Relaxed structures: RbAlO2

In RbAlO2, every Rb atom was replaced by Na or Cs. Each began in the structure of RbAlO2, and the atoms and the lattice relaxed within its symmetry.

RbAlO2 (I-42d), relaxed in PBEsol (Quantum ESPRESSO):
{"group": "I-42d", "cell": {"a": 5.587, "c": 7.851}, "sites": [["Al", "4b", 0, 0, 0.5], ["O", "8d", 0.0781, 0.25, 0.625], ["Rb", "4a", 0, 0, 0]]}

RbAlO2 (I-42d), relaxed in rVV10 (VASP):
{"group": "I-42d", "cell": {"a": 5.645, "c": 7.911}, "sites": [["Al", "4b", 0, 0, 0.5], ["O", "8d", 0.0767, 0.25, 0.625], ["Rb", "4a", 0, 0, 0]]}

RbAlO2 (I-42d), relaxed in mBEEF (VASP):
{"group": "I-42d", "cell": {"a": 5.622, "c": 7.943}, "sites": [["Al", "4b", 0, 0, 0.5], ["O", "8d", 0.0607, 0.25, 0.625], ["Rb", "4a", 0, 0, 0]]}

RbAlO2 (I-42d), relaxed in revTPSS (VASP):
{"group": "I-42d", "cell": {"a": 5.631, "c": 7.909}, "sites": [["Al", "4b", 0, 0, 0.5], ["O", "8d", 0.0697, 0.25, 0.625], ["Rb", "4a", 0, 0, 0]]}

RbAlO2 (I-42d), relaxed in M06-SX (VASP):
{"group": "I-42d", "cell": {"a": 5.613, "c": 7.879}, "sites": [["Al", "4b", 0, 0, 0.5], ["O", "8d", 0.0577, 0.25, 0.625], ["Rb", "4a", 0, 0, 0]]}

RbAlO2 (I-42d), relaxed in LDA (SIESTA):
{"group": "I-42d", "cell": {"a": 5.546, "c": 7.68}, "sites": [["Al", "4b", 0, 0, 0.5], ["O", "8d", 0.0834, 0.25, 0.625], ["Rb", "4a", 0, 0, 0]]}

NaAlO2 (I-42d), relaxed in HSE06 (VASP):
{"group": "I-42d", "cell": {"a": 5.02, "c": 7.764}, "sites": [["Al", "4b", 0, 0, 0.5], ["Na", "4a", 0, 0, 0], ["O", "8d", 0.1531, 0.25, 0.625]]}

NaAlO2 (I-42d), relaxed in PBEsol (Quantum ESPRESSO):
{"group": "I-42d", "cell": {"a": 5.03, "c": 7.711}, "sites": [["Al", "4b", 0, 0, 0.5], ["Na", "4a", 0, 0, 0], ["O", "8d", 0.1562, 0.25, 0.625]]}

NaAlO2 (I-42d), relaxed in rVV10 (VASP):
{"group": "I-42d", "cell": {"a": 5.052, "c": 7.811}, "sites": [["Al", "4b", 0, 0, 0.5], ["Na", "4a", 0, 0, 0], ["O", "8d", 0.1574, 0.25, 0.625]]}

NaAlO2 (I-42d), relaxed in mBEEF (VASP):
{"group": "I-42d", "cell": {"a": 4.963, "c": 7.845}, "sites": [["Al", "4b", 0, 0, 0.5], ["Na", "4a", 0, 0, 0], ["O", "8d", 0.155, 0.25, 0.625]]}

NaAlO2 (I-42d), relaxed in revTPSS (VASP):
{"group": "I-42d", "cell": {"a": 5.074, "c": 7.638}, "sites": [["Al", "4b", 0, 0, 0.5], ["Na", "4a", 0, 0, 0], ["O", "8d", 0.1556, 0.25, 0.625]]}

NaAlO2 (I-42d), relaxed in M06-SX (VASP):
{"group": "I-42d", "cell": {"a": 5.104, "c": 7.429}, "sites": [["Al", "4b", 0, 0, 0.5], ["Na", "4a", 0, 0, 0], ["O", "8d", 0.1512, 0.25, 0.625]]}

CsAlO2 (I41/amd), relaxed in HSE06 (VASP):
{"group": "I4_1/amd", "origin": 2, "cell": {"a": 5.749, "c": 8.131}, "sites": [["Al", "4b", 0, 0.25, 0.375], ["Cs", "4a", 0, 0.25, 0.875], ["O", "8d", 0, 0, 0.5]]}

CsAlO2 (started in I41/amd), relaxed in PBEsol (Quantum ESPRESSO):
{"group": "Fd-3m", "origin": 2, "cell": {"a": 8.107}, "sites": [["Al", "8b", 0.125, 0.125, 0.625], ["Cs", "8a", 0.125, 0.125, 0.125], ["O", "16d", 0, 0, 0.5]]}

CsAlO2 (started in I41/amd), relaxed in r2SCAN (VASP):
{"group": "Fd-3m", "origin": 2, "cell": {"a": 8.128}, "sites": [["Al", "8b", 0.125, 0.125, 0.625], ["Cs", "8a", 0.125, 0.125, 0.125], ["O", "16d", 0, 0, 0.5]]}

CsAlO2 (started in I41/amd), relaxed in rVV10 (VASP):
{"group": "Fd-3m", "origin": 2, "cell": {"a": 8.194}, "sites": [["Al", "8a", 0.125, 0.125, 0.125], ["Cs", "8b", 0.125, 0.125, 0.625], ["O", "16c", 0, 0, 0]]}

CsAlO2 (started in I41/amd), relaxed in mBEEF (VASP):
{"group": "Fd-3m", "origin": 2, "cell": {"a": 8.151}, "sites": [["Al", "8b", 0.125, 0.125, 0.625], ["Cs", "8a", 0.125, 0.125, 0.125], ["O", "16d", 0, 0, 0.5]]}

CsAlO2 (started in I41/amd), relaxed in revTPSS (VASP):
{"group": "Fd-3m", "origin": 2, "cell": {"a": 8.144}, "sites": [["Al", "8b", 0.125, 0.125, 0.625], ["Cs", "8a", 0.125, 0.125, 0.125], ["O", "16d", 0, 0, 0.5]]}

CsAlO2 (started in I41/amd), relaxed in M06-SX (VASP):
{"group": "Fd-3m", "origin": 2, "cell": {"a": 8.112}, "sites": [["Al", "8a", 0.125, 0.125, 0.125], ["Cs", "8b", 0.125, 0.125, 0.625], ["O", "16c", 0, 0, 0]]}

CsAlO2 (started in I41/amd), relaxed in LDA (SIESTA):
{"group": "Fd-3m", "origin": 2, "cell": {"a": 8.031}, "sites": [["Al", "8b", 0.125, 0.125, 0.625], ["Cs", "8a", 0.125, 0.125, 0.125], ["O", "16d", 0, 0, 0.5]]}

CsAlO2 (I-42d), held on the lattice of RbAlO2, relaxed in HSE06 (VASP):
{"group": "I-42d", "cell": {"a": 5.609, "c": 7.913}, "sites": [["Al", "4b", 0, 0, 0.5], ["Cs", "4a", 0, 0, 0], ["O", "8d", 0.0382, 0.25, 0.625]]}

CsAlO2 (I-42d), held on the lattice of RbAlO2, relaxed in PBEsol (Quantum ESPRESSO):
{"group": "I-42d", "cell": {"a": 5.587, "c": 7.852}, "sites": [["Al", "4b", 0, 0, 0.5], ["Cs", "4a", 0, 0, 0], ["O", "8d", 0.0544, 0.25, 0.625]]}

CsAlO2 (I-42d), held on the lattice of RbAlO2, relaxed in r2SCAN (VASP):
{"group": "I-42d", "cell": {"a": 5.606, "c": 7.884}, "sites": [["Al", "4b", 0, 0, 0.5], ["Cs", "4a", 0, 0, 0], ["O", "8d", 0.0371, 0.25, 0.625]]}

CsAlO2 (I-42d), held on the lattice of RbAlO2, relaxed in rVV10 (VASP):
{"group": "I-42d", "cell": {"a": 5.645, "c": 7.911}, "sites": [["Al", "4b", 0, 0, 0.5], ["Cs", "4a", 0, 0, 0], ["O", "8d", 0.0489, 0.25, 0.625]]}

CsAlO2 (I-42d), held on the lattice of RbAlO2, relaxed in mBEEF (VASP):
{"group": "I-42d", "cell": {"a": 5.622, "c": 7.943}, "sites": [["Al", "4b", 0, 0, 0.5], ["Cs", "4a", 0, 0, 0], ["O", "8d", 0.0264, 0.25, 0.625]]}

CsAlO2 (I-42d), held on the lattice of RbAlO2, relaxed in revTPSS (VASP):
{"group": "I-42d", "cell": {"a": 5.631, "c": 7.909}, "sites": [["Al", "4b", 0, 0, 0.5], ["Cs", "4a", 0, 0, 0], ["O", "8d", 0.0402, 0.25, 0.625]]}

CsAlO2 (I-42d), held on the lattice of RbAlO2, relaxed in M06-SX (VASP):
{"group": "I-42d", "cell": {"a": 5.612, "c": 7.878}, "sites": [["Al", "4b", 0, 0, 0.5], ["Cs", "4a", 0, 0, 0], ["O", "8d", 0.0118, 0.25, 0.625]]}

CsAlO2 (I-42d), held on the lattice of RbAlO2, relaxed in LDA (SIESTA):
{"group": "I-42d", "cell": {"a": 5.546, "c": 7.68}, "sites": [["Al", "4b", 0, 0, 0.5], ["Cs", "4a", 0, 0, 0], ["O", "8d", 0.0595, 0.25, 0.625]]}
